Relaxed structures: W2MoO9

Biaxial strain was applied to W2MoO9 in the (001) plane. Positive strain is tensile. Indices refer to the conventional cell of the ordered crystal (Cmmm). On the hexagonal axes of the simpler crystal in which Mo and W aren't told apart, (001) is of the type {0001}. The atoms and the rest of the lattice relaxed, so that the only stress is the imposed one.

W2MoO9 (Cmmm), +2% biaxial strain in the (001) plane, relaxed in PBE (VASP):
{"group": "Cmmm", "cell": {"a": 7.609, "b": 13.149, "c": 3.82}, "sites": [["Mo", "2b", 0, 0.5, 0], ["O", "2c", 0, 0.5, 0.5], ["O", "4f", 0.25, 0.25, 0.5], ["O", "4i", 0, 0.2171, 0], ["O", "8p", 0.1734, 0.3914, 0], ["W", "4e", 0.25, 0.25, 0]]}

W2MoO9 (Cmmm), +2% biaxial strain in the (001) plane, other dimensions held, relaxed in PBE (VASP):
{"group": "Cmmm", "cell": {"a": 7.609, "b": 13.149, "c": 3.829}, "sites": [["Mo", "2b", 0, 0.5, 0], ["O", "2c", 0, 0.5, 0.5], ["O", "4f", 0.25, 0.25, 0.5], ["O", "4i", 0, 0.2171, 0], ["O", "8p", 0.1734, 0.3914, 0], ["W", "4e", 0.25, 0.25, 0]]}
